Relaxed structures: GeCrTe3

One point defect at a time was put into a sheet of GeCrTe3: Cr vacancy; Te-on-Cr antisite. The perfect cell has 30 atoms. Its lattice was held, and the atoms relaxed.

A neutral Cr vacancy in a sheet of GeCrTe3, 30-atom cell, spin-polarized, relaxed in PBEsol (VASP):
29
Lattice="10.1822 -5.8787 0 0 11.7574 0 0 0 16.4016" pbc="T T F"
Te 4.241 -0.1 6.386
Te 1.187 2.256 6.386
Te 4.754 3.723 6.386
Te 8.113 -2.227 6.513
Te 8.046 2.193 6.508
Te 7.591 5.845 6.513
Te 0.866 5.871 6.508
Te 4.66 8.139 6.513
Te 1.27 9.572 6.508
Ge 0.003 0.048 7.001
Ge 6.745 -0.022 7.001
Ge 3.434 5.852 7.001
Cr 6.788 -3.919 8.193
Cr 3.394 -1.871 8.201
Cr 0.077 3.875 8.201
Cr 6.711 3.875 8.201
Cr 0 7.838 8.208
Ge 0.043 -0.022 9.401
Ge 6.785 0.048 9.401
Ge 3.354 5.852 9.401
Te 8.925 -3.686 9.893
Te 5.518 -2.186 9.893
Te 9.379 -0.034 9.889
Te 8.858 3.652 9.889
Te 5.922 5.871 9.893
Te 2.128 8.139 9.889
Te 2.547 -0.1 10.016
Te 5.601 2.256 10.016
Te 2.034 3.723 10.016

A neutral Te-on-Cr antisite in a sheet of GeCrTe3, 30-atom cell, spin-polarized, relaxed in PBEsol (VASP):
30
Lattice="10.1822 -5.8787 0 0 11.7574 0 0 0 16.4016" pbc="T T F"
Te 4.266 -0.227 6.348
Te 1.065 2.297 6.348
Te 4.851 3.808 6.348
Te 8.028 -2.199 6.501
Te 8.084 2.234 6.49
Te 0.812 5.884 6.49
Te 7.658 5.905 6.501
Te 4.679 8.052 6.501
Te 1.287 9.518 6.49
Ge 0.03 -0.012 7.001
Ge 6.784 0.032 7.001
Ge 3.369 5.859 7.001
Cr 6.788 -3.919 8.204
Cr 10.12 -1.924 8.201
Te 3.394 1.96 8.201
Cr 6.85 3.955 8.201
Cr 0 7.838 8.198
Cr 3.394 9.727 8.201
Ge 0.005 0.032 9.401
Ge 6.758 -0.012 9.401
Ge 3.419 5.859 9.401
Te 8.887 -3.645 9.912
Te 5.501 -2.239 9.912
Te 9.313 0.026 9.901
Te 8.942 3.679 9.901
Te 5.977 5.884 9.912
Te 2.109 8.052 9.901
Te 2.522 -0.227 10.054
Te 5.724 2.297 10.054
Te 1.937 3.808 10.054
